Relaxed structures from a DFT study of interstitial Ru in SnO (P4/nmm)

They can include metastable forms and reference structures, such as a clean host or a free molecule. Learned potentials proposed many of the starting structures, and made any amorphous part.

A periodic cell (O24RuSn24, charge +1, net moment 1 μB), relaxed in HSE06:
49
Lattice="7.5891 -3.7946 4.7668 3.7946 7.5891 -4.7668 -3.7946 7.5891 4.7668" pbc="T T T"
Sn 2.861 2.789 -1.22
Sn 2.851 6.643 -1.114
Sn 2.842 10.45 -1.082
Sn 6.585 6.906 -0.92
O 0.892 2.761 -0.153
O 4.923 2.836 -0.131
O 2.895 4.641 -0.056
O 6.645 4.911 -0.127
O 8.463 2.89 0.023
O 10.255 4.807 -0.048
O 1.008 6.57 0.031
O 2.792 8.543 -0.016
O 0.945 10.478 0.045
O 4.674 6.672 0.1
O 4.657 10.441 0.144
O 6.583 8.57 0.59
Sn 5.072 0.923 0.885
Sn 0.586 0.971 1.027
Sn 1.021 4.636 1.118
Sn 4.756 4.669 1.092
Sn 8.404 4.794 1.142
Sn 0.928 12.416 1.12
Sn 0.963 8.511 1.156
Sn 4.573 8.531 1.336
Ru 2.846 1.054 2.002
Sn 2.947 6.466 3.518
Sn 2.921 10.548 3.485
Sn 6.531 -0.847 3.581
Sn 6.666 6.593 3.645
Sn -0.94 6.663 3.586
Sn 6.537 10.42 3.569
Sn 6.667 2.786 3.67
Sn 2.811 2.65 3.938
O -0.77 8.52 4.613
O 2.982 8.482 4.561
O 1.101 6.603 4.652
O -2.969 6.745 4.675
O 6.589 8.556 4.719
O 6.703 0.92 4.813
O 2.882 4.584 4.75
O 6.692 4.685 4.784
O -0.97 4.841 4.779
O 4.763 6.538 4.77
O 4.705 -0.813 4.854
O 4.794 2.767 4.866
Sn 4.774 4.697 5.928
Sn 0.934 4.815 5.916
Sn 4.758 8.519 5.854
Sn 4.852 0.955 6.104

A periodic cell (O24RuSn24), relaxed in HSE06:
49
Lattice="7.5891 -3.7946 4.7668 3.7946 7.5891 -4.7668 -3.7946 7.5891 4.7668" pbc="T T T"
Sn 2.856 2.807 -1.22
Sn 2.871 6.631 -1.107
Sn 2.866 10.448 -1.091
Sn 6.589 6.854 -0.92
O 0.874 2.787 -0.168
O 4.895 2.84 -0.147
O 6.663 4.867 -0.07
O 8.486 2.882 0.03
O 2.883 4.65 -0.028
O 10.289 4.791 -0.047
O 0.993 6.587 0.007
O 2.808 8.535 -0.02
O 0.95 10.465 0.031
O 4.685 6.649 0.135
O 8.517 6.746 0.122
O 4.67 10.441 0.148
O 6.596 8.572 0.614
Sn 5.026 0.937 0.905
Sn 0.658 0.976 0.999
Sn 0.994 4.644 1.12
Sn 4.737 4.645 1.139
Sn 0.968 8.514 1.138
Sn 0.95 12.431 1.121
Sn 8.447 4.783 1.165
Sn 4.599 8.537 1.338
Ru 2.86 0.975 2.063
Sn 2.935 6.478 3.519
Sn 2.924 10.557 3.508
Sn 6.513 -0.851 3.573
Sn 6.669 6.596 3.644
Sn -0.934 6.665 3.567
Sn 6.541 10.418 3.56
Sn 6.644 2.798 3.659
Sn 2.809 2.665 3.873
O 1.081 6.618 4.626
O -2.963 6.723 4.643
O -0.836 8.536 4.562
O 2.961 8.499 4.585
O 6.594 8.549 4.71
O 6.674 0.935 4.78
O 2.881 4.621 4.751
O 6.68 4.695 4.785
O -0.96 4.833 4.767
O 4.761 6.555 4.765
O 4.783 2.79 4.865
Sn 4.758 4.706 5.927
Sn 0.928 4.832 5.925
Sn 4.763 8.518 5.853
Sn 4.835 0.965 6.103

A periodic cell (O24RuSn24, charge +1, net moment 1 μB), relaxed in HSE06:
49
Lattice="7.5891 -3.7946 4.7668 3.7946 7.5891 -4.7668 -3.7946 7.5891 4.7668" pbc="T T T"
Sn 2.848 2.802 -1.164
Sn 2.897 6.595 -1.121
Sn 2.875 10.457 -1.112
Sn 6.602 6.594 -0.987
O 4.854 2.76 -0.089
O 0.831 2.855 -0.116
O 0.819 14.29 -0.064
O 2.883 4.636 0.011
O 6.677 4.719 -0.023
O 0.992 6.58 -0.032
O 2.892 8.506 -0.037
O 0.999 10.427 0.026
O 4.758 6.561 0.114
O 8.469 6.672 0.096
O 4.692 10.514 0.121
O 6.592 8.594 0.239
Sn 5.035 0.943 1.034
Sn 0.691 0.987 0.975
Sn 0.94 4.7 1.116
Sn 1.008 8.503 1.126
Sn 0.949 12.38 1.121
Sn 4.724 4.621 1.17
Sn 8.512 4.719 1.171
Sn 4.693 8.531 1.227
Ru 2.839 0.973 2.194
Sn 6.506 -0.852 3.588
Sn 6.626 2.833 3.647
Sn 2.908 6.572 3.554
Sn 6.7 6.583 3.617
Sn -0.97 6.706 3.61
Sn 2.924 10.448 3.551
Sn 6.58 10.389 3.553
Sn 2.799 2.918 3.814
O 6.525 -2.795 4.682
O 4.801 6.578 4.73
O 1.004 6.72 4.675
O 2.971 8.493 4.691
O 6.665 8.501 4.701
O -1.029 8.559 4.694
O 6.581 0.977 4.781
O 4.72 2.904 4.821
O 6.704 4.7 4.791
O 2.827 4.763 4.804
O -0.973 4.852 4.758
O 4.769 10.41 4.785
Sn 4.794 4.769 5.94
Sn 0.89 4.863 5.937
Sn 4.839 8.495 5.877
Sn 4.733 0.985 5.993

A periodic cell (O24RuSn24, charge -2), relaxed in HSE06:
49
Lattice="7.5891 -3.7946 4.7668 3.7946 7.5891 -4.7668 -3.7946 7.5891 4.7668" pbc="T T T"
Sn 2.834 2.989 -1.443
Sn 2.931 6.653 -1.099
Sn 2.966 10.39 -1.1
Sn 6.59 6.721 -0.736
O 0.918 2.909 -0.3
O 4.763 2.951 -0.281
O 8.518 2.88 -0.003
O 2.846 4.713 -0.035
O 0.946 6.624 -0.021
O 2.852 8.51 0.024
O 0.977 10.442 -0.007
O 6.67 4.767 0.127
O 4.664 6.584 0.288
O 8.603 6.602 0.26
O 4.684 10.44 0.278
Sn 1.083 0.975 0.765
Sn 4.676 0.99 0.753
O 6.62 8.495 0.776
Sn 0.981 4.644 1.069
Sn 0.965 8.518 1.113
Sn 1.005 12.453 1.062
Sn 4.649 4.583 1.202
Sn 8.615 4.691 1.24
Sn 4.61 8.525 1.424
Ru 2.891 0.895 2.373
Sn -0.887 6.55 3.35
Sn 2.889 6.541 3.525
Sn 2.888 10.573 3.541
Sn 6.468 -0.88 3.568
Sn 6.589 10.444 3.556
Sn 6.543 2.81 3.689
Sn 6.665 6.62 3.676
Sn 2.821 2.692 4.006
O -0.912 8.578 3.995
O -2.832 6.599 4.469
O 0.995 6.587 4.522
O 2.811 8.577 4.605
O 6.672 -2.881 4.746
O -0.91 4.765 4.707
O 6.598 8.564 4.732
O 6.614 0.928 4.778
O 2.866 4.696 4.792
O 6.627 4.768 4.838
O 4.704 6.648 4.767
O 4.785 2.838 5.041
Sn 4.676 8.564 5.842
Sn 4.716 4.79 5.979
Sn 0.871 4.897 5.95
Sn 4.865 0.898 6.17

A periodic cell (O24RuSn24, charge -1, net moment 1 μB), relaxed in HSE06:
49
Lattice="7.5891 -3.7946 4.7668 3.7946 7.5891 -4.7668 -3.7946 7.5891 4.7668" pbc="T T T"
Sn 2.807 2.799 -1.185
Sn 2.85 6.6 -1.096
Sn 2.856 10.469 -1.09
Sn 6.589 6.869 -0.955
O 4.921 2.892 -0.176
O 10.251 4.783 -0.169
O 0.868 2.767 -0.083
O 6.698 4.888 -0.101
O 8.486 2.871 0.008
O 2.862 4.629 0.025
O 2.809 8.537 -0.048
O 0.951 10.464 0.039
O 0.999 6.602 0.051
O 4.676 6.631 0.114
O 4.665 10.45 0.144
O 6.584 8.557 0.603
Sn 5.047 0.945 0.893
Sn 4.76 4.637 1.128
Sn 8.475 4.802 1.106
Sn 0.982 8.522 1.146
Sn 0.934 12.447 1.146
Sn 0.51 0.971 1.215
Sn 0.988 4.623 1.168
Sn 4.595 8.529 1.32
Ru 2.85 0.992 2.036
Sn 2.931 6.463 3.5
Sn 2.932 10.562 3.475
Sn 6.566 -0.858 3.558
Sn -0.962 6.676 3.599
Sn 6.574 10.433 3.554
Sn 6.661 2.799 3.674
Sn 6.671 6.597 3.654
Sn 2.801 2.66 3.859
O -0.719 8.54 4.537
O 2.964 8.493 4.484
O 1.102 6.575 4.616
O 2.896 4.604 4.748
O -2.977 6.724 4.7
O 6.584 8.533 4.726
O 4.743 -0.813 4.846
O 6.699 0.944 4.79
O 6.681 4.708 4.815
O -0.969 4.851 4.809
O 4.747 6.543 4.759
O 4.787 2.778 4.86
Sn 4.73 8.52 5.824
Sn 4.749 4.699 5.929
Sn 0.941 4.84 5.926
Sn 4.836 0.96 6.092

A periodic cell (O24RuSn24, net moment 2 μB), relaxed in HSE06:
49
Lattice="7.5891 -3.7946 4.7668 3.7946 7.5891 -4.7668 -3.7946 7.5891 4.7668" pbc="T T T"
Sn 2.824 2.782 -1.195
Sn 2.828 6.61 -1.107
Sn 2.842 10.469 -1.08
Sn 6.591 6.914 -0.967
O 4.937 2.866 -0.158
O 10.231 4.794 -0.174
O 0.885 2.751 -0.085
O 6.672 4.92 -0.148
O 8.466 2.881 0.002
O 2.877 4.616 -0.005
O 2.792 8.541 -0.045
O 1.013 6.579 0.083
O 4.667 6.653 0.074
O 0.951 10.482 0.055
O 4.649 10.453 0.164
O 6.574 8.556 0.576
Sn 5.1 0.922 0.901
Sn 4.778 4.661 1.08
Sn 8.438 4.81 1.08
Sn 0.916 12.427 1.136
Sn 0.472 0.949 1.174
Sn 1.012 4.611 1.16
Sn 0.983 8.519 1.166
Sn 4.57 8.514 1.317
Ru 2.84 1.11 1.984
Sn 2.942 6.456 3.503
Sn 2.924 10.542 3.459
Sn 6.583 -0.849 3.559
Sn -0.957 6.669 3.602
Sn 6.559 10.423 3.555
Sn 6.679 2.793 3.695
Sn 6.67 6.592 3.657
Sn 2.8 2.664 3.946
O 2.992 8.478 4.469
O 1.113 6.578 4.639
O -0.717 8.519 4.582
O -2.986 6.731 4.706
O 6.58 8.537 4.731
O 4.728 -0.793 4.809
O 6.716 0.931 4.823
O 2.886 4.589 4.772
O 6.698 4.702 4.822
O -0.973 4.864 4.818
O 4.752 6.525 4.764
O 4.795 2.769 4.879
Sn 4.73 8.521 5.828
Sn 4.769 4.701 5.944
Sn 0.936 4.833 5.929
Sn 4.851 0.944 6.096

A periodic cell (O24RuSn24, charge +1, net moment 1 μB), relaxed in DD-RSH-CAM:
49
Lattice="7.5891 -3.7946 4.7668 3.7946 7.5891 -4.7668 -3.7946 7.5891 4.7668" pbc="T T T"
Sn 2.856 2.788 -1.207
Sn 2.85 6.643 -1.094
Sn 2.84 10.452 -1.059
Sn 6.591 6.898 -0.924
O 0.891 2.756 -0.153
O 4.927 2.835 -0.133
O 2.895 4.64 -0.056
O 6.645 4.91 -0.12
O 8.465 2.889 0.017
O 10.257 4.807 -0.05
O 1.006 6.569 0.03
O 2.791 8.543 -0.01
O 0.941 10.477 0.048
O 4.678 6.672 0.096
O 4.658 10.444 0.15
O 6.583 8.57 0.575
Sn 5.063 0.922 0.874
Sn 0.583 0.971 1.027
Sn 1.017 4.638 1.099
Sn 4.755 4.671 1.074
Sn 8.411 4.796 1.119
Sn 0.962 8.51 1.139
Sn 0.928 12.411 1.108
Sn 4.579 8.529 1.32
Ru 2.841 1.08 1.983
Sn 2.947 6.464 3.538
Sn 2.924 10.55 3.501
Sn 6.534 -0.848 3.594
Sn -0.943 6.657 3.605
Sn 6.539 10.414 3.585
Sn 6.662 2.785 3.687
Sn 6.663 6.593 3.662
Sn 2.813 2.664 3.955
O -0.763 8.513 4.593
O 2.979 8.48 4.564
O 1.104 6.601 4.658
O -2.976 6.749 4.683
O 6.591 8.556 4.721
O 4.708 -0.811 4.847
O 6.703 0.918 4.81
O 2.885 4.587 4.767
O 6.693 4.684 4.781
O -0.972 4.842 4.787
O 4.764 6.536 4.767
O 4.795 2.77 4.875
Sn 4.757 8.519 5.833
Sn 4.783 4.701 5.915
Sn 0.931 4.814 5.909
Sn 4.845 0.951 6.086

A periodic cell (O24RuSn24), relaxed in DD-RSH-CAM:
49
Lattice="7.5891 -3.7946 4.7668 3.7946 7.5891 -4.7668 -3.7946 7.5891 4.7668" pbc="T T T"
Sn 2.852 2.803 -1.191
Sn 2.864 6.636 -1.089
Sn 2.856 10.445 -1.074
Sn 6.59 6.846 -0.914
O 0.878 2.783 -0.147
O 4.9 2.846 -0.135
O 6.666 4.867 -0.079
O 8.484 2.881 0.022
O 2.88 4.658 -0.023
O 10.289 4.79 -0.033
O 0.991 6.591 0.009
O 2.802 8.537 -0.011
O 0.945 10.464 0.032
O 4.685 6.656 0.12
O 8.516 6.746 0.109
O 4.67 10.438 0.131
O 6.597 8.575 0.587
Sn 5.018 0.938 0.886
Sn 0.653 0.973 0.999
Sn 0.991 4.655 1.108
Sn 4.74 4.659 1.114
Sn 8.442 4.785 1.143
Sn 0.963 8.515 1.124
Sn 0.945 12.423 1.11
Sn 4.611 8.539 1.312
Ru 2.859 0.974 2.065
Sn 2.933 6.483 3.542
Sn 2.918 10.55 3.526
Sn 6.526 -0.856 3.597
Sn -0.935 6.67 3.597
Sn 6.549 10.42 3.585
Sn 6.649 2.797 3.67
Sn 6.668 6.598 3.658
Sn 2.813 2.668 3.88
O 1.085 6.611 4.638
O -0.81 8.536 4.568
O 2.955 8.497 4.595
O 2.889 4.616 4.744
O -2.963 6.725 4.66
O 6.588 8.551 4.713
O 6.681 0.934 4.778
O 6.679 4.696 4.779
O -0.965 4.827 4.772
O 4.763 6.557 4.763
O 4.79 2.786 4.854
Sn 4.756 8.52 5.839
Sn 4.76 4.701 5.902
Sn 0.934 4.819 5.901
Sn 4.826 0.964 6.073

A periodic cell (O24RuSn24, charge +1, net moment 1 μB), relaxed in DD-RSH-CAM:
49
Lattice="7.5891 -3.7946 4.7668 3.7946 7.5891 -4.7668 -3.7946 7.5891 4.7668" pbc="T T T"
Sn 2.843 2.8 -1.143
Sn 2.893 6.596 -1.103
Sn 2.874 10.458 -1.096
Sn 6.604 6.58 -0.98
O 4.85 2.757 -0.08
O 0.829 2.854 -0.106
O 0.82 14.288 -0.057
O 2.88 4.639 0.015
O 6.677 4.715 -0.022
O 0.988 6.583 -0.032
O 2.892 8.507 -0.033
O 0.997 10.427 0.023
O 4.764 6.56 0.107
O 8.467 6.667 0.088
O 4.699 10.516 0.111
O 6.595 8.596 0.218
Sn 5.03 0.943 1.029
Sn 0.7 0.985 0.963
Sn 0.935 4.705 1.1
Sn 1.006 8.506 1.108
Sn 0.947 12.375 1.105
Sn 4.722 4.627 1.154
Sn 8.515 4.716 1.152
Sn 4.704 8.534 1.201
Ru 2.846 0.971 2.206
Sn 6.511 -0.858 3.606
Sn 2.906 6.579 3.578
Sn 6.699 6.587 3.632
Sn -0.972 6.705 3.63
Sn 2.92 10.442 3.573
Sn 6.585 10.389 3.572
Sn 6.626 2.835 3.66
Sn 2.802 2.927 3.82
O 6.531 -2.797 4.689
O 4.802 6.581 4.731
O 1.002 6.723 4.685
O 2.966 8.494 4.701
O 6.665 8.502 4.702
O -1.037 8.557 4.689
O 6.578 0.977 4.776
O 4.719 2.908 4.816
O 6.701 4.702 4.787
O -0.973 4.85 4.764
O 2.829 4.766 4.803
O 4.771 10.408 4.78
Sn 4.798 4.77 5.92
Sn 0.893 4.857 5.921
Sn 4.839 8.497 5.862
Sn 4.726 0.984 5.967

A periodic cell (O24RuSn24, charge -2), relaxed in DD-RSH-CAM:
49
Lattice="7.5891 -3.7946 4.7668 3.7946 7.5891 -4.7668 -3.7946 7.5891 4.7668" pbc="T T T"
Sn 2.831 2.975 -1.405
Sn 2.924 6.653 -1.08
Sn 2.956 10.393 -1.084
Sn 6.596 6.714 -0.749
O 0.915 2.908 -0.276
O 4.765 2.946 -0.264
O 8.521 2.875 -0.012
O 2.843 4.717 -0.027
O 0.943 6.626 -0.018
O 2.846 8.513 0.031
O 0.972 10.442 -0.007
O 6.672 4.767 0.108
O 8.602 6.605 0.243
O 4.671 6.586 0.268
O 4.688 10.442 0.256
O 6.624 8.497 0.725
Sn 1.067 0.972 0.775
Sn 4.682 0.987 0.761
Sn 0.976 4.651 1.062
Sn 0.957 8.521 1.095
Sn 1.001 12.443 1.055
Sn 4.655 4.595 1.179
Sn 8.611 4.693 1.209
Sn 4.627 8.528 1.391
Ru 2.885 0.896 2.369
Sn -0.897 6.559 3.384
Sn 6.481 -0.881 3.588
Sn 2.889 6.548 3.551
Sn 6.597 10.435 3.575
Sn 2.885 10.56 3.56
Sn 6.548 2.809 3.699
Sn 6.663 6.625 3.688
Sn 2.826 2.709 3.995
O -0.917 8.574 4.043
O -2.836 6.596 4.495
O 0.994 6.587 4.535
O 2.812 8.574 4.618
O 6.67 -2.885 4.739
O -0.915 4.761 4.714
O 6.6 8.561 4.737
O 6.615 0.929 4.78
O 2.872 4.7 4.794
O 6.627 4.771 4.824
O 4.709 6.649 4.77
O 4.786 2.842 5.022
Sn 4.683 8.564 5.829
Sn 0.875 4.886 5.931
Sn 4.726 4.786 5.956
Sn 4.853 0.904 6.141

A periodic cell (O24RuSn24, charge -1, net moment 1 μB), relaxed in DD-RSH-CAM:
49
Lattice="7.5891 -3.7946 4.7668 3.7946 7.5891 -4.7668 -3.7946 7.5891 4.7668" pbc="T T T"
Sn 2.813 2.8 -1.171
Sn 2.851 6.606 -1.076
Sn 2.857 10.463 -1.071
Sn 6.593 6.858 -0.94
O 4.921 2.897 -0.167
O 0.869 2.768 -0.088
O 10.257 4.778 -0.14
O 6.699 4.885 -0.092
O 8.484 2.872 -0.001
O 2.858 4.637 0.024
O 0.996 6.606 0.046
O 2.809 8.537 -0.036
O 0.949 10.463 0.034
O 4.679 6.633 0.112
O 4.669 10.449 0.14
O 6.59 8.558 0.591
Sn 5.032 0.947 0.883
Sn 0.982 4.629 1.145
Sn 4.754 4.643 1.115
Sn 8.469 4.796 1.096
Sn 0.977 8.523 1.128
Sn 0.935 12.443 1.124
Sn 0.534 0.969 1.172
Sn 4.606 8.53 1.303
Ru 2.847 0.987 2.062
Sn 2.928 6.468 3.521
Sn 2.926 10.559 3.493
Sn 6.56 -0.862 3.577
Sn -0.952 6.674 3.61
Sn 6.572 10.431 3.57
Sn 6.655 2.8 3.687
Sn 6.668 6.6 3.669
Sn 2.805 2.669 3.873
O -0.706 8.539 4.526
O 2.957 8.495 4.487
O 1.104 6.57 4.626
O -2.975 6.722 4.693
O 6.579 8.535 4.724
O 6.694 0.943 4.783
O 2.9 4.606 4.755
O 6.679 4.713 4.811
O -0.969 4.844 4.805
O 4.747 6.546 4.756
O 4.743 -0.821 4.853
O 4.79 2.782 4.864
Sn 4.722 8.523 5.802
Sn 4.753 4.702 5.912
Sn 0.939 4.834 5.911
Sn 4.832 0.959 6.075

A periodic cell (O24RuSn24, net moment 2 μB), relaxed in DD-RSH-CAM:
49
Lattice="7.5891 -3.7946 4.7668 3.7946 7.5891 -4.7668 -3.7946 7.5891 4.7668" pbc="T T T"
Sn 2.825 2.78 -1.182
Sn 2.831 6.616 -1.086
Sn 2.843 10.464 -1.06
Sn 6.594 6.892 -0.959
O 4.937 2.869 -0.153
O 10.235 4.788 -0.153
O 0.885 2.753 -0.083
O 6.672 4.91 -0.13
O 0.809 14.314 -0.066
O 8.469 2.881 -0.008
O 2.872 4.619 -0.006
O 2.794 8.541 -0.03
O 0.95 10.478 0.05
O 1.01 6.582 0.075
O 4.669 6.65 0.073
O 4.649 10.458 0.166
O 6.577 8.555 0.543
Sn 5.088 0.923 0.883
Sn 0.487 0.942 1.136
Sn 1.003 4.62 1.138
Sn 4.772 4.664 1.066
Sn 8.435 4.8 1.07
Sn 0.978 8.518 1.149
Sn 0.914 12.42 1.116
Sn 4.588 8.514 1.294
Ru 2.842 1.121 1.992
Sn 2.942 6.463 3.527
Sn 2.92 10.537 3.48
Sn 6.579 -0.854 3.58
Sn -0.952 6.665 3.611
Sn 6.56 10.42 3.57
Sn 6.673 2.796 3.708
Sn 6.67 6.593 3.67
Sn 2.803 2.689 3.969
O 2.989 8.479 4.479
O 1.114 6.576 4.646
O -0.708 8.515 4.569
O 6.577 8.536 4.727
O 4.728 -0.804 4.815
O 6.708 0.933 4.818
O 2.888 4.602 4.79
O 6.698 4.705 4.82
O -0.976 4.861 4.817
O 4.757 6.528 4.762
O 4.797 2.777 4.887
Sn 4.73 8.525 5.807
Sn 4.774 4.709 5.932
Sn 0.931 4.832 5.918
Sn 4.841 0.942 6.072

A periodic cell (O24RuSn24, charge +1, net moment 1 μB), relaxed in HSE06:
49
Lattice="7.5891 -3.7946 4.7668 3.7946 7.5891 -4.7668 -3.7946 7.5891 4.7668" pbc="T T T"
Sn 2.865 2.775 -1.247
Sn 2.859 6.635 -1.131
Sn 2.853 10.446 -1.08
Sn 6.588 6.908 -0.945
O 0.898 2.759 -0.201
O 4.927 2.804 -0.144
O 2.915 4.619 -0.077
O 10.259 4.816 -0.064
O 6.656 4.896 -0.139
O 8.476 2.881 0.033
O 1.033 6.545 0.034
O 2.803 8.533 -0.029
O 4.681 6.66 0.086
O 0.955 10.472 0.056
O 4.648 10.446 0.175
O 6.577 8.575 0.596
Sn 5.077 0.908 0.908
Sn 0.61 0.972 0.992
Sn 1.039 4.614 1.106
Sn 4.767 4.654 1.078
Sn 8.418 4.795 1.131
Sn 0.922 12.408 1.118
Sn 0.986 8.49 1.157
Sn 4.573 8.506 1.338
Ru 2.854 1.123 1.997
Sn 2.953 6.447 3.535
Sn 2.932 10.539 3.498
Sn 6.529 -0.845 3.565
Sn 6.671 6.582 3.648
Sn -0.925 6.653 3.588
Sn 6.53 10.405 3.563
Sn 6.678 2.777 3.688
Sn 2.81 2.657 3.975
O -0.811 8.504 4.615
O 2.999 8.458 4.585
O 1.099 6.608 4.663
O -2.991 6.742 4.672
O 6.585 8.542 4.708
O 4.703 -0.804 4.839
O 6.705 0.906 4.823
O 2.867 4.583 4.792
O 6.719 4.672 4.795
O -0.974 4.855 4.793
O 4.775 6.508 4.774
O 4.802 2.769 4.884
Sn 4.793 4.689 5.942
Sn 0.917 4.816 5.947
Sn 4.767 8.511 5.861
Sn 4.848 0.944 6.111

A periodic cell (O24RuSn24, charge +2), relaxed in DD-RSH-CAM:
49
Lattice="7.5891 -3.7946 4.7668 3.7946 7.5891 -4.7668 -3.7946 7.5891 4.7668" pbc="T T T"
Sn 6.615 6.377 -1.125
Sn 2.885 6.579 -1.118
Sn 2.854 10.489 -1.113
Sn 2.839 2.772 -1.026
O 2.942 8.515 -0.054
O 4.84 2.735 -0.003
O 0.836 2.844 -0.007
O 2.879 4.647 0.038
O 6.675 4.628 -0.046
O 10.335 4.802 -0.028
O 4.823 6.519 0.011
O 0.989 6.58 -0.047
O 8.411 6.621 -0.004
O 1.018 10.427 0.04
O 0.844 14.324 0.045
O 2.797 0.985 0.221
Sn 4.8 8.54 1.018
Sn 0.666 0.994 1.098
Sn 5.003 0.951 1.129
Sn 0.91 4.746 1.117
Sn 4.746 4.653 1.138
Sn 8.512 4.701 1.144
Sn 1.023 8.505 1.111
Sn 0.95 12.348 1.129
Ru 2.822 0.975 2.391
Sn 6.552 -0.894 3.622
Sn 6.636 2.855 3.639
Sn 6.722 6.6 3.623
Sn 2.919 6.679 3.618
Sn 2.926 10.347 3.6
Sn 6.635 10.405 3.599
Sn 2.819 3.135 3.688
Sn -0.982 6.759 3.746
O 2.789 1.022 4.547
O 4.678 2.955 4.737
O 4.842 6.625 4.74
O 6.728 8.513 4.712
O 6.556 0.976 4.772
O 0.955 2.997 4.774
O 6.709 4.701 4.785
O -0.982 4.859 4.781
O 2.843 4.857 4.793
O 0.987 6.754 4.761
O 2.963 8.502 4.806
O 4.801 10.382 4.778
Sn 4.631 0.981 5.793
Sn 4.826 4.791 5.922
Sn 0.913 4.851 5.906
Sn 4.895 8.503 5.898

A periodic cell (O24RuSn24, charge +2), relaxed in r2SCAN+rVV10:
49
Lattice="7.5891 -3.7946 4.7668 3.7946 7.5891 -4.7668 -3.7946 7.5891 4.7668" pbc="T T T"
Sn 2.894 6.574 -1.159
Sn 2.84 2.784 -1.072
Sn 6.609 6.369 -1.143
Sn 2.857 10.486 -1.147
O 2.939 8.51 -0.06
O 4.835 2.742 -0.02
O 0.834 2.858 -0.023
O 2.877 4.649 0.045
O 6.681 4.621 -0.022
O 4.812 6.519 0.031
O 0.992 6.582 -0.043
O 8.422 6.625 0.002
O 1.017 10.421 0.041
O 0.841 14.315 0.033
O 2.79 0.993 0.187
Sn 0.655 1 1.111
Sn 4.791 8.539 1.066
Sn 5.01 0.954 1.151
Sn 4.752 4.645 1.178
Sn 0.913 4.741 1.155
Sn 8.527 4.698 1.169
Sn 1.033 8.503 1.153
Sn 0.947 12.354 1.151
Ru 2.842 0.977 2.396
Sn 6.634 10.407 3.546
Sn 6.547 -0.879 3.578
Sn 6.633 2.856 3.616
Sn 6.722 6.586 3.592
Sn 2.916 6.664 3.584
Sn 2.93 10.349 3.566
Sn 2.817 3.146 3.683
Sn -0.985 6.758 3.698
O 2.783 1.018 4.58
O 6.541 -2.789 4.693
O 4.84 6.615 4.738
O 0.979 6.751 4.747
O 6.723 8.505 4.697
O 6.561 0.984 4.778
O 0.942 2.991 4.793
O 4.685 2.954 4.754
O 6.717 4.699 4.797
O -0.982 4.857 4.773
O 2.842 4.864 4.832
O 2.972 8.499 4.782
O 4.809 10.38 4.771
Sn 4.636 0.98 5.833
Sn 0.903 4.859 5.943
Sn 4.894 8.5 5.923
Sn 4.828 4.792 5.968

A periodic cell (O24RuSn24, charge +1, atomic moments summing to 0.8 μB), relaxed in r2SCAN+rVV10:
49
Lattice="7.5891 -3.7946 4.7668 3.7946 7.5891 -4.7668 -3.7946 7.5891 4.7668" pbc="T T T"
Sn 2.867 2.968 -1.364
Sn 2.949 6.67 -1.135
Sn 2.951 10.372 -1.127
Sn 6.643 6.256 -1
O 0.953 2.91 -0.202
O 4.641 2.839 -0.054
O 0.932 6.642 -0.075
O 2.858 4.787 -0.028
O 1.019 10.404 -0.014
O 6.629 4.552 0.14
O 8.493 6.49 0.1
O 2.947 8.496 0.067
O 4.818 6.533 0.167
O 6.679 8.583 0.181
O 4.77 10.529 0.182
Sn 1.12 0.968 0.797
Sn 4.472 0.954 0.995
Sn 0.944 4.738 1.061
Sn 0.978 8.519 1.132
Sn 1.017 12.35 1.095
Sn 4.637 4.644 1.23
Sn 8.659 4.638 1.245
Sn 4.816 8.511 1.253
Ru 2.657 0.936 2.786
Sn -0.933 6.542 3.39
Sn 6.547 -0.936 3.582
Sn 6.574 2.863 3.61
Sn 6.691 6.645 3.617
Sn 6.657 10.4 3.574
Sn 2.837 6.738 3.661
Sn 2.822 10.331 3.662
Sn 2.851 3.154 3.839
O -0.969 8.554 4.178
O -2.783 6.613 4.61
O 6.557 0.936 4.734
O -0.929 4.716 4.69
O 0.85 6.654 4.699
O 6.736 -2.864 4.781
O 6.647 4.776 4.764
O 4.771 6.728 4.768
O 6.723 8.541 4.769
O 4.794 10.393 4.754
O 4.714 2.971 4.883
O 2.832 4.904 4.907
O 2.735 8.546 4.907
Sn 4.745 0.933 5.959
Sn 0.829 4.846 5.976
Sn 4.832 4.859 5.992
Sn 4.797 8.561 5.959
